FeSeO4 (Cmcm)

The starting structure is Materials Project mp-754639.

Method
VASP relaxed the atoms and the lattice in PBE+U, with PBE PAW potentials (O, Fe_pv, Se), a 520 eV cutoff, Gaussian smearing of 0.05 eV, U = 5.3 eV on Fe d and 5×4×3 k-points along the computed cell's own vectors. r2SCAN was run once at that geometry, with no U, from the same starting spins. The spins are collinear and spin–orbit coupling is left out, so no moment has an orbital part. An atom's moment is the part within a sphere round it, so the atoms' moments needn't add up to the cell's. In a test, such moments on V to Ni lay typically 0.2 to 0.4 μB from measured ordered moments. In a test, a search of spin orders like the one below ended with antiparallel spins for three in four known antiferromagnets, and with parallel ones for seven in eight ferromagnets.

Computing times, on virtual CPUs of a shared server
Method | k-points | Work | Runs | Total CPU time
PBE+U (VASP) | 5×4×3 | 1 cell of 24 atoms, relaxed | 8 | 5.5 h
r2SCAN (VASP) | 5×4×3 | 1 cell of 24 atoms, fixed geometry | 1 | 82 min
A total includes any relaxation, mostly from another method's geometry, and further runs for band edges, spin states, other properties or references, whose cells and meshes can differ.

The PBE+U formation energy is against the pure elements, each relaxed by the same method but with no U on Fe. It includes the fitted corrections of Wang et al. (2021) that the Materials Project uses: −0.687 eV for each O and −2.256 eV for each Fe. In a test on known compounds, such values lay typically 0.05 eV per atom from measured enthalpies, and over 0.18 in one case of ten. It doesn't show whether the crystal is stable against other compounds.

Structure
The crystal is orthorhombic (Cmcm). Its 24-atom cell in JSON:
{"lattice_angstrom": [[-2.7972, 4.2199, 0.0], [0.0, 0.0, -6.7637], [-8.3915, -4.2199, 0.0]], "species": ["O", "O", "O", "O", "O", "O", "O", "O", "O", "O", "O", "O", "O", "O", "O", "O", "Fe", "Fe", "Fe", "Fe", "Se", "Se", "Se", "Se"], "fractional": [[0.5748, 0.25, 0.6436], [0.6779, 0.75, 0.6092], [0.8221, 0.25, 0.8908], [0.9252, 0.75, 0.8564], [0.3641, 0.0432, 0.8786], [0.3641, 0.4568, 0.8786], [0.1359, 0.5432, 0.6214], [0.1359, 0.9568, 0.6214], [0.0748, 0.25, 0.1436], [0.1779, 0.75, 0.1092], [0.3221, 0.25, 0.3908], [0.4252, 0.75, 0.3564], [0.8641, 0.0432, 0.3786], [0.8641, 0.4568, 0.3786], [0.6359, 0.5432, 0.1214], [0.6359, 0.9568, 0.1214], [0.0, 0.0, 0.0], [0.0, 0.5, 0.0], [0.5, 0.0, 0.5], [0.5, 0.5, 0.5], [0.5226, 0.25, 0.8258], [0.9774, 0.75, 0.6742], [0.0226, 0.25, 0.3258], [0.4774, 0.75, 0.1742]]}

Spin moments in μB, in the same order of atoms:
PBE+U: −0.01 −0.03 0.03 0.01 0.01 0.01 −0.01 −0.01 0.01 0.03 −0.03 −0.01 −0.01 −0.01 0.01 0.01 3.76 3.76 −3.76 −3.76 0.01 −0.01 −0.01 0.01
r2SCAN: −0.03 −0.05 0.05 0.03 0.03 0.03 −0.03 −0.03 0.03 0.05 −0.05 −0.03 −0.03 −0.03 0.03 0.03 3.67 3.67 −3.67 −3.67 0.02 −0.02 −0.02 0.02

Results
Property | Method and value
Net spin moment of the 24-atom cell | PBE+U gives 0.00 μB, r2SCAN gives 0.00 μB
Formation energy | PBE+U gives −1.341 eV/atom
Volume | PBE+U gives 13.31 Å³ per atom

In PBE+U the state given has antiparallel spins that cancel, and a gap at the computed k-points. Its spins started with sizes of 5 μB on Fe. The cell was doubled to hold this order. The crystal was first relaxed from a start with parallel spins, and two other patterns of signs were then tried at that geometry. The lower lay 4 meV per atom of Fe below the first state, so it was relaxed in its turn and is the one given. The first had parallel spins, with a net moment of 16.00 μB for this cell. So small a difference leaves the true order open. The relaxation kept the symmetry of the atoms and their starting spins. Any distortions of under 0.02 Å were then averaged out.